Relaxed structures: HfS2

In strained HfS2, one S atom in 18 was replaced by N, P or I. All runs used one cell of 27 atoms, in which the atoms and the lattice normal to the strained plane relaxed.

HfS2 (P-3m1), under +1.6% of biaxial strain in the (0001) plane, relaxed in PBE+D3(BJ) (VASP):
{"group": "P-3m1", "cell": {"a": 3.656, "c": 5.724}, "sites": [["Hf", "1a", 0, 0, 0], ["S", "2d", "1/3", "2/3", 0.2494]]}

N substituting for S in HfS2 (P-3m1), under +1.6% of biaxial strain in the (0001) plane, 1 in 18, relaxed in PBE+D3(BJ) (VASP):
{"group": "R3m", "cell": {"a": 10.968, "c": 16.826}, "sites": [["Hf", "9b", 0.1012, 0.2023, 0.5611], ["Hf", "9b", 0.1096, 0.5548, 0.8912], ["Hf", "9b", 0.1102, 0.2204, 0.8876], ["N", "3a", 0, 0, 0.6036], ["S", "3a", 0, 0, 0.3083], ["S", "3a", 0, 0, 0.9743], ["S", "9b", 0.2195, 0.4389, 0.1369], ["S", "9b", 0.2204, 0.4409, 0.4732], ["S", "9b", 0.2215, 0.1107, 0.1392], ["S", "18c", 0.0007, 0.3324, 0.641]]}

P substituting for S in HfS2 (P-3m1), under +1.6% of biaxial strain in the (0001) plane, 1 in 18, relaxed in PBE+D3(BJ) (VASP):
{"group": "R3m", "cell": {"a": 10.968, "c": 16.887}, "sites": [["Hf", "9b", 0.1103, 0.2205, 0.5563], ["Hf", "9b", 0.111, 0.222, 0.2221], ["Hf", "9b", 0.111, 0.5555, 0.5552], ["P", "3a", 0, 0, 0.6442], ["S", "3a", 0, 0, 0.3065], ["S", "3a", 0, 0, 0.9729], ["S", "9b", 0.2209, 0.1104, 0.8037], ["S", "9b", 0.2221, 0.111, 0.1374], ["S", "9b", 0.2222, 0.4444, 0.1379], ["S", "18c", 0.0012, 0.3339, 0.9731]]}

I substituting for S in HfS2 (P-3m1), under +1.6% of biaxial strain in the (0001) plane, 1 in 18, relaxed in PBE+D3(BJ) (VASP):
{"group": "R3m", "cell": {"a": 10.968, "c": 17.677}, "sites": [["Hf", "9b", 0.098, 0.549, 0.2163], ["Hf", "9b", 0.1091, 0.5546, 0.5589], ["Hf", "9b", 0.1104, 0.2209, 0.2204], ["I", "3a", 0, 0, 0.6577], ["S", "3a", 0, 0, 0.3023], ["S", "3a", 0, 0, 0.9716], ["S", "9b", 0.2166, 0.1083, 0.8068], ["S", "9b", 0.2193, 0.1096, 0.4744], ["S", "9b", 0.2213, 0.4426, 0.8068], ["S", "18c", 0.0013, 0.3343, 0.303]]}
